Relaxed structures: Ba2HfFeO6

In Ba2HfFeO6, every Hf atom was replaced by Ti or Zr. Each began in the structure of Ba2HfFeO6, and the atoms and the lattice relaxed within its symmetry.

Ba2HfFeO6 (Fm-3m), spin-polarized, relaxed in BEEF-vdW (VASP):
{"group": "Fm-3m", "cell": {"a": 8.189}, "sites": [["Ba", "8c", 0.25, 0.25, 0.25], ["Fe", "4a", 0, 0, 0], ["Hf", "4b", 0, 0, 0.5], ["O", "24e", 0, 0, 0.2445]]}

Ba2HfFeO6 (Fm-3m), spin-polarized, relaxed in SCAN (VASP):
{"group": "Fm-3m", "cell": {"a": 8.078}, "sites": [["Ba", "8c", 0.25, 0.25, 0.25], ["Fe", "4a", 0, 0, 0], ["Hf", "4b", 0, 0, 0.5], ["O", "24e", 0, 0, 0.244]]}

Ba2HfFeO6 (Fm-3m), spin-polarized, relaxed in HSE06 (our DFT code):
{"group": "Fm-3m", "cell": {"a": 8.11}, "sites": [["Ba", "8c", 0.25, 0.25, 0.25], ["Fe", "4a", 0, 0, 0], ["Hf", "4b", 0, 0, 0.5], ["O", "24e", 0, 0, 0.2437]]}

Ba2TiFeO6 (Fm-3m), spin-polarized, relaxed in BEEF-vdW (VASP):
{"group": "Fm-3m", "cell": {"a": 8.035}, "sites": [["Ba", "8c", 0.25, 0.25, 0.25], ["Fe", "4a", 0, 0, 0], ["O", "24e", 0, 0, 0.2502], ["Ti", "4b", 0, 0, 0.5]]}

Ba2TiFeO6 (Fm-3m), spin-polarized, relaxed in HSE06 (our DFT code):
{"group": "Fm-3m", "cell": {"a": 7.934}, "sites": [["Ba", "8c", 0.25, 0.25, 0.25], ["Fe", "4a", 0, 0, 0], ["O", "24e", 0, 0, 0.2509], ["Ti", "4b", 0, 0, 0.5]]}

Ba2ZrFeO6 (Fm-3m), spin-polarized, relaxed in r2SCAN (our DFT code):
{"group": "Fm-3m", "cell": {"a": 8.13}, "sites": [["Ba", "8c", 0.25, 0.25, 0.25], ["Fe", "4a", 0, 0, 0], ["O", "24e", 0, 0, 0.2421], ["Zr", "4b", 0, 0, 0.5]]}

Ba2ZrFeO6 (Fm-3m), spin-polarized, relaxed in BEEF-vdW (VASP):
{"group": "Fm-3m", "cell": {"a": 8.218}, "sites": [["Ba", "8c", 0.25, 0.25, 0.25], ["Fe", "4a", 0, 0, 0], ["O", "24e", 0, 0, 0.2431], ["Zr", "4b", 0, 0, 0.5]]}

Ba2ZrFeO6 (Fm-3m), spin-polarized, relaxed in SCAN (VASP) (doubtful):
{"group": "Fm-3m", "cell": {"a": 8.034}, "sites": [["Ba", "8c", 0.25, 0.25, 0.25], ["Fe", "4a", 0, 0, 0], ["O", "24e", 0, 0, 0.2384], ["Zr", "4b", 0, 0, 0.5]]}

Ba2ZrFeO6 (Fm-3m), spin-polarized, relaxed in HSE06 (our DFT code):
{"group": "Fm-3m", "cell": {"a": 8.122}, "sites": [["Ba", "8c", 0.25, 0.25, 0.25], ["Fe", "4a", 0, 0, 0], ["O", "24e", 0, 0, 0.243], ["Zr", "4b", 0, 0, 0.5]]}
